Relaxed structures: Cd3Zn2S5

The outermost plane of S on both faces of a (100) film of Cd3Zn2S5 was replaced by O, Se or Te. The film has 40 atoms in its cell. They relaxed, at the in-plane lattice that an earlier step gave it.

A (100) film of Cd3Zn2S5, about 8 Å thick ({110} on the underlying cubic axes), relaxed in PBEsol:
40
Lattice="19.8828 0 0 0 5.6747 0 0 0 18.9395" pbc="T T F"
S 7.907 1.297 6.326
S 11.976 1.297 6.326
S 3.74 1.562 6.3
S 16.143 1.562 6.3
S 0 1.61 6.433
Cd 9.941 2.535 6.895
Cd 5.894 2.558 6.914
Cd 13.989 2.558 6.914
Zn 1.911 2.595 7.107
Zn 17.972 2.595 7.107
Cd 3.942 0.125 8.328
Zn 7.985 0.091 8.272
Zn 11.898 0.091 8.272
Cd 15.941 0.125 8.328
Cd 0 0.115 8.425
S 9.941 4.477 8.42
S 6.068 4.448 8.498
S 13.814 4.448 8.498
S 1.982 4.235 8.671
S 17.9 4.235 8.671
S 7.959 1.397 10.269
S 11.924 1.397 10.269
S 3.873 1.61 10.441
S 16.01 1.61 10.441
S 0 1.64 10.52
Cd 9.941 2.953 10.514
Cd 5.999 2.963 10.612
Cd 13.883 2.963 10.612
Zn 1.956 2.929 10.668
Zn 17.927 2.929 10.668
Zn 8.031 5.432 11.833
Zn 11.852 5.432 11.833
Cd 0 5.372 12.044
Cd 4.048 5.396 12.025
Cd 15.835 5.396 12.025
S 9.941 4.447 12.506
S 2.035 4.134 12.614
S 17.848 4.134 12.614
S 6.201 4.399 12.639
S 13.682 4.399 12.639

A (100) film of Cd3Zn2S5, about 8 Å thick ({110} on the underlying cubic axes), relaxed in r2SCAN:
40
Lattice="19.8828 0 0 0 5.6747 0 0 0 18.9395" pbc="T T F"
S 7.906 1.273 6.283
S 11.977 1.273 6.283
S 3.734 1.565 6.251
S 16.149 1.565 6.251
S 0 1.621 6.392
Cd 9.941 2.543 6.833
Cd 5.899 2.573 6.85
Cd 13.984 2.573 6.85
Zn 1.911 2.611 7.062
Zn 17.972 2.611 7.062
Cd 3.942 0.134 8.302
Zn 7.985 0.089 8.252
Zn 11.898 0.089 8.252
Cd 15.941 0.134 8.302
Cd 0 0.123 8.402
S 9.941 4.466 8.406
S 6.07 4.437 8.488
S 13.812 4.437 8.488
S 1.984 4.222 8.665
S 17.899 4.222 8.665
S 7.958 1.385 10.274
S 11.925 1.385 10.274
S 0 1.628 10.533
S 3.871 1.599 10.451
S 16.012 1.599 10.451
Cd 9.941 2.96 10.537
Cd 6 2.971 10.638
Cd 13.883 2.971 10.638
Zn 1.956 2.927 10.687
Zn 17.926 2.927 10.687
Zn 8.03 5.448 11.878
Zn 11.853 5.448 11.878
Cd 0 5.38 12.107
Cd 4.043 5.411 12.09
Cd 15.84 5.411 12.09
S 9.941 4.458 12.547
S 2.035 4.111 12.657
S 17.847 4.111 12.657
S 6.208 4.402 12.688
S 13.675 4.402 12.688

A (100) film of Cd3Zn2S5, about 8 Å thick ({110} on the underlying cubic axes), with O for the outermost S, relaxed in PBEsol:
40
Lattice="19.8828 0 0 0 5.6747 0 0 0 19.3403" pbc="T T F"
O 7.866 1.569 7.138
O 12.016 1.569 7.138
O 3.658 1.725 7.227
O 16.225 1.725 7.227
Cd 9.941 2.252 7.233
O 0 1.753 7.34
Cd 5.797 2.273 7.295
Cd 14.085 2.273 7.295
Zn 1.849 2.339 7.476
Zn 18.034 2.339 7.476
Zn 7.962 0.148 8.429
Zn 11.921 0.148 8.429
S 9.941 4.542 8.367
S 6.027 4.501 8.495
S 13.856 4.501 8.495
Cd 3.867 0.139 8.687
Cd 16.016 0.139 8.687
Cd 0 0.163 8.821
S 1.941 4.23 8.835
S 17.942 4.23 8.835
S 8 1.393 10.505
S 11.882 1.393 10.505
Cd 9.941 3 10.519
Cd 6.075 2.976 10.653
Cd 13.808 2.976 10.653
S 3.914 1.664 10.846
S 15.969 1.664 10.846
Zn 1.979 2.986 10.911
Zn 17.904 2.986 10.911
S 0 1.704 10.973
Zn 8.093 5.177 11.864
Zn 11.79 5.177 11.864
O 9.941 4.591 12
Cd 4.144 5.111 12.046
Cd 15.739 5.111 12.046
O 6.283 4.563 12.113
O 13.6 4.563 12.113
Cd 0 5.089 12.107
O 2.075 4.406 12.202
O 17.808 4.406 12.202

A (100) film of Cd3Zn2S5, about 8 Å thick ({110} on the underlying cubic axes), with O for the outermost S, relaxed in r2SCAN:
40
Lattice="19.8828 0 0 0 5.6747 0 0 0 19.3403" pbc="T T F"
O 7.864 1.568 7.112
O 12.018 1.568 7.112
O 3.654 1.733 7.208
O 16.229 1.733 7.208
Cd 9.941 2.236 7.169
Cd 5.795 2.261 7.23
Cd 14.088 2.261 7.23
O 0 1.762 7.322
Zn 1.846 2.346 7.438
Zn 18.036 2.346 7.438
S 9.941 4.537 8.332
Zn 7.959 0.148 8.406
Zn 11.924 0.148 8.406
S 6.024 4.497 8.465
S 13.859 4.497 8.465
Cd 3.859 0.151 8.685
Cd 16.023 0.151 8.685
Cd 0 0.178 8.82
S 1.938 4.221 8.838
S 17.944 4.221 8.838
S 8.003 1.384 10.503
S 11.88 1.384 10.503
Cd 9.941 3.015 10.521
Cd 6.082 2.989 10.655
Cd 13.801 2.989 10.655
S 3.917 1.659 10.876
S 15.966 1.659 10.876
Zn 1.982 2.985 10.934
Zn 17.9 2.985 10.934
S 0 1.7 11.008
Zn 8.095 5.183 11.902
Zn 11.788 5.183 11.902
O 9.941 4.6 12.018
O 6.288 4.57 12.132
O 13.595 4.57 12.132
Cd 4.147 5.098 12.11
Cd 15.736 5.098 12.11
O 2.077 4.405 12.229
O 17.806 4.405 12.229
Cd 0 5.074 12.171

A (100) film of Cd3Zn2S5, about 8 Å thick ({110} on the underlying cubic axes), with Se for the outermost S, relaxed in PBEsol:
40
Lattice="19.8828 0 0 0 5.6747 0 0 0 19.3403" pbc="T T F"
Se 3.776 1.527 6.297
Se 16.107 1.527 6.297
Se 7.921 1.212 6.373
Se 11.962 1.212 6.373
Se 0 1.579 6.429
Cd 5.934 2.625 7.105
Cd 9.941 2.592 7.097
Cd 13.949 2.625 7.105
Zn 1.935 2.648 7.266
Zn 17.948 2.648 7.266
Cd 3.962 0.131 8.481
Zn 7.992 0.081 8.503
Zn 11.891 0.081 8.503
Cd 15.921 0.131 8.481
Cd 0 0.108 8.566
S 9.941 4.464 8.689
S 6.075 4.444 8.751
S 13.808 4.444 8.751
S 1.994 4.242 8.863
S 17.889 4.242 8.863
S 7.948 1.405 10.477
S 11.935 1.405 10.477
S 3.867 1.606 10.589
S 16.016 1.606 10.589
S 0 1.626 10.652
Zn 1.95 2.918 10.837
Cd 9.941 2.945 10.774
Zn 17.933 2.918 10.837
Cd 5.98 2.968 10.86
Cd 13.903 2.968 10.86
Zn 8.007 5.485 12.074
Zn 11.876 5.485 12.074
Cd 0 5.429 12.243
Cd 4.008 5.462 12.235
Cd 15.875 5.462 12.235
Se 9.941 4.416 12.911
Se 2.02 4.05 12.967
Se 17.863 4.05 12.967
Se 6.165 4.365 13.043
Se 13.717 4.365 13.043

A (100) film of Cd3Zn2S5, about 8 Å thick ({110} on the underlying cubic axes), with Se for the outermost S, relaxed in r2SCAN:
40
Lattice="19.8828 0 0 0 5.6747 0 0 0 19.3403" pbc="T T F"
Se 3.774 1.533 6.247
Se 16.108 1.533 6.247
Se 7.919 1.187 6.333
Se 11.963 1.187 6.333
Se 0 1.591 6.389
Cd 5.942 2.643 7.043
Cd 9.941 2.598 7.034
Cd 13.941 2.643 7.043
Zn 1.937 2.662 7.22
Zn 17.946 2.662 7.22
Cd 3.963 0.139 8.45
Cd 15.92 0.139 8.45
Cd 0 0.115 8.542
Zn 7.992 0.078 8.486
Zn 11.891 0.078 8.486
S 6.077 4.432 8.744
S 9.941 4.45 8.674
S 13.806 4.432 8.744
S 1.995 4.229 8.854
S 17.887 4.229 8.854
S 7.946 1.392 10.486
S 11.937 1.392 10.486
S 3.865 1.595 10.597
S 16.018 1.595 10.597
S 0 1.612 10.666
Cd 9.941 2.952 10.799
Zn 1.95 2.915 10.855
Zn 17.933 2.915 10.855
Cd 5.979 2.976 10.891
Cd 13.904 2.976 10.891
Zn 8.004 5.5 12.121
Zn 11.879 5.5 12.121
Cd 0 5.435 12.307
Cd 3.999 5.48 12.297
Cd 15.884 5.48 12.297
Se 2.022 4.025 13.008
Se 17.861 4.025 13.008
Se 9.941 4.428 12.951
Se 6.167 4.371 13.093
Se 13.716 4.371 13.093

A (100) film of Cd3Zn2S5, about 8 Å thick ({110} on the underlying cubic axes), with Te for the outermost S, relaxed in PBEsol:
40
Lattice="19.8828 0 0 0 5.6747 0 0 0 19.3403" pbc="T T F"
Te 3.919 1.524 5.943
Te 15.964 1.524 5.943
Te 0 1.555 5.987
Te 7.957 1.073 6.314
Te 11.926 1.073 6.314
Zn 1.98 2.72 7.047
Zn 17.902 2.72 7.047
Cd 6.011 2.742 7.166
Cd 13.872 2.742 7.166
Cd 9.941 2.668 7.255
Cd 0 0.072 8.31
Cd 4.008 0.123 8.33
Cd 15.875 0.123 8.33
Zn 8.009 0.052 8.698
Zn 11.874 0.052 8.698
S 2.012 4.246 8.701
S 17.87 4.246 8.701
S 6.073 4.441 8.911
S 13.809 4.441 8.911
S 9.941 4.424 8.955
S 0 1.586 10.385
S 3.868 1.604 10.429
S 16.015 1.604 10.429
S 7.929 1.408 10.64
S 11.954 1.408 10.64
Zn 1.933 2.889 10.642
Zn 17.95 2.889 10.642
Cd 9.941 2.909 11.031
Cd 5.934 2.96 11.011
Cd 13.949 2.96 11.011
Cd 0 5.505 12.085
Cd 3.931 5.58 12.174
Cd 15.952 5.58 12.174
Zn 7.961 5.557 12.293
Zn 11.922 5.557 12.293
Te 1.984 3.911 13.026
Te 17.898 3.911 13.026
Te 6.023 4.362 13.397
Te 9.941 4.392 13.353
Te 13.86 4.362 13.397

A (100) film of Cd3Zn2S5, about 8 Å thick ({110} on the underlying cubic axes), with Te for the outermost S, relaxed in r2SCAN:
40
Lattice="19.8828 0 0 0 5.6747 0 0 0 19.3403" pbc="T T F"
Te 3.921 1.54 5.882
Te 15.962 1.54 5.882
Te 0 1.568 5.936
Te 7.952 1.042 6.274
Te 11.931 1.042 6.274
Zn 1.984 2.735 7
Zn 17.899 2.735 7
Cd 6.025 2.763 7.112
Cd 13.858 2.763 7.112
Cd 9.941 2.666 7.201
Cd 0 0.081 8.279
Cd 4.011 0.132 8.29
Cd 15.872 0.132 8.29
Zn 8.006 0.046 8.686
Zn 11.877 0.046 8.686
S 2.014 4.233 8.689
S 17.869 4.233 8.689
S 6.071 4.429 8.91
S 9.941 4.407 8.944
S 13.811 4.429 8.91
S 0 1.569 10.397
S 3.87 1.591 10.43
S 16.013 1.591 10.43
S 7.928 1.396 10.652
S 11.955 1.396 10.652
Zn 1.935 2.883 10.655
Zn 17.948 2.883 10.655
Cd 9.941 2.918 11.061
Cd 5.931 2.97 11.05
Cd 13.952 2.97 11.05
Cd 0 5.503 12.139
Cd 3.917 5.6 12.228
Cd 15.966 5.6 12.228
Zn 7.958 5.573 12.34
Zn 11.925 5.573 12.34
Te 1.99 3.879 13.067
Te 17.893 3.879 13.067
Te 9.941 4.405 13.404
Te 6.02 4.377 13.459
Te 13.863 4.377 13.459
